Relaxed structures: LaFeSi

In LaFeSi, one Fe atom in 8 was replaced by Cr, Mn or Zn. All runs used one cell of 24 atoms, in which the atoms and the lattice relaxed.

Cr substituting for Fe in LaFeSi (P4/nmm), 1 in 8, spin-polarized, relaxed in PBEsol:
{"group": "I-4m2", "cell": {"a": 8.109, "c": 14.118}, "sites": [["Cr", "2a", 0, 0, 0], ["Fe", "2b", 0, 0, 0.5], ["Fe", "4f", 0, 0.5, 0.5018], ["Fe", "8g", 0.2473, 0.2473, 0], ["La", "8i", 0, 0.2447, 0.6577], ["La", "8i", 0, 0.2553, 0.156], ["Si", "8i", 0, 0.2505, 0.4237], ["Si", "8i", 0, 0.2576, 0.9161]]}

Mn substituting for Fe in LaFeSi (P4/nmm), 1 in 8, spin-polarized, relaxed in PBEsol:
{"group": "I-4m2", "cell": {"a": 8.092, "c": 14.122}, "sites": [["Fe", "2b", 0, 0, 0.5], ["Fe", "4f", 0, 0.5, 0.5008], ["Fe", "8g", 0.2483, 0.2483, 0], ["La", "8i", 0, 0.2475, 0.6566], ["La", "8i", 0, 0.2525, 0.1559], ["Mn", "2a", 0, 0, 0], ["Si", "8i", 0, 0.2504, 0.4228], ["Si", "8i", 0, 0.2538, 0.9186]]}

Zn substituting for Fe in LaFeSi (P4/nmm), 1 in 8, relaxed in PBEsol:
{"group": "I-4m2", "cell": {"a": 8.082, "c": 14.201}, "sites": [["Fe", "2b", 0, 0, 0.5], ["Fe", "4f", 0, 0.5, 0.5018], ["Fe", "8g", 0.2474, 0.2474, 0], ["La", "8i", 0, 0.2425, 0.6588], ["La", "8i", 0, 0.2557, 0.1558], ["Si", "8i", 0, 0.2514, 0.4238], ["Si", "8i", 0, 0.2615, 0.9132], ["Zn", "2a", 0, 0, 0]]}
